Crystal record: ScInN2 (P2/m)

The starting structure is that of ScN (Fm-3m), with 1/2 of the Sc replaced by In in one ordered arrangement.

How was it computed?
Structure relaxed by PBEsol in the program Quantum ESPRESSO. Also run on that structure: mBJ (VASP). Relaxed separately: the machine-learned potential PET-MAD-S 1.6.

Computing times, on virtual CPUs of a shared server
Method | k-points | One run
PBEsol (Quantum ESPRESSO) | 5×8×3 | 2.5 min on 4 CPUs
mBJ (VASP) | 5×8×3 | not given
PET-MAD-S 1.6 | n/a | under 1 s on 1 CPU
One run is the wall time to compute the 12-atom cell from scratch, at fixed geometry with those k-points, plus any analysis of its bands, orbitals and charges, which differs between methods.

Where are the atoms?
data_ScInN2
_symmetry_space_group_name_H-M 'P2/m'
_symmetry_Int_Tables_number 10
_cell_length_a 5.544
_cell_length_b 3.236
_cell_length_c 7.92
_cell_angle_alpha 90
_cell_angle_beta 90.8
_cell_angle_gamma 90
loop_
_atom_site_label
_atom_site_fract_x
_atom_site_fract_y
_atom_site_fract_z
N1 0.6785 0 0.1706
N2 0.1544 0.5 0.1629
N3 0 0 0.5
N4 0.5 0.5 0.5
Sc1 0.1685 0.5 0.6659
Sc2 0 0 0
In1 0.3296 0 0.3325
In2 0.5 0.5 0

What is known of its stability?
At 0 K, PET-MAD-S 1.6 finds no imaginary vibration in a supercell of 24 atoms. In PBEsol another ordering, of space group Pm, lies 12 meV/atom lower.

What does the calculation predict?
Band gap (eV): PBEsol gives 1.53, mBJ gives 2.48
Formation energy (eV/atom): PBEsol gives −0.941, PET-MAD-S 1.6 gives −1.068
Volume per atom (Å³): PBEsol gives 11.84, PET-MAD-S 1.6 gives 11.93
Bulk modulus (GPa): PET-MAD-S 1.6 gives 193
Harmonic-mean electron mass (m_e): PBEsol gives 0.459
Harmonic-mean hole mass (m_e): PBEsol gives 0.59

In PBEsol the gap is indirect; the valence edge is mainly N p; the conduction edge is mainly Sc d.